Relaxed structures: W3Mo2

Films of W3Mo2 with (001) faces were cut to different thicknesses. Each has the bulk's composition, and bare surfaces. Indices refer to the conventional cell of the ordered crystal (C2/m). On the cubic axes of the simpler crystal in which Mo and W aren't told apart, (001) is of the type {310}. The in-plane lattice was held at the bulk's, and all atoms relaxed.

W3Mo2 (C2/m), relaxed in r2SCAN (VASP):
{"group": "C2/m", "cell": {"a": 10.01, "b": 3.165, "c": 7.079, "beta": 134.98}, "sites": [["Mo", "4i", 0.2003, 0.5, 0.6002], ["W", "2b", 0, 0.5, 0], ["W", "4i", 0.1001, 0, 0.7996]]}

The (001) surface of W3Mo2 (C2/m), 5.0 Å film, relaxed in r2SCAN (VASP):
5
Lattice="3.1648 0 0 -1.5824 5.0051 0 0 0 16.9797" pbc="T T F"
Mo 0 3.943 6.654
W 1.582 2.079 7.489
W 0 0 8.49
W 0 2.926 9.491
Mo 1.582 1.063 10.325

The (001) surface of W3Mo2 (C2/m), 10.0 Å film, relaxed in r2SCAN (VASP):
10
Lattice="3.1648 0 0 -1.5824 5.0051 0 0 0 21.9563" pbc="T T F"
Mo 0 3.916 6.663
W 1.582 2.051 7.489
W 0 0.003 8.446
W 0 2.993 9.497
Mo 1.582 0.993 10.469
Mo 1.582 4.013 11.487
W 0 2.013 12.46
W 0 5.003 13.511
W 1.582 2.954 14.468
Mo 0 1.09 15.294

The (001) surface of W3Mo2 (C2/m), 14.9 Å film, relaxed in r2SCAN (VASP):
15
Lattice="3.1648 0 0 -1.5824 5.0051 0 0 0 26.9329" pbc="T T F"
Mo 0 3.921 6.646
W 1.582 2.055 7.482
W 1.582 5 8.429
W 0 2.979 9.481
Mo 1.582 0.974 10.458
Mo 1.582 3.992 11.468
W 0 2.001 12.462
W 1.582 0 13.466
W 1.582 3.005 14.471
Mo 0 1.014 15.465
Mo 0 4.031 16.475
W 1.582 2.026 17.452
W 0 0.005 18.504
W 0 2.951 19.451
Mo 1.582 1.084 20.287
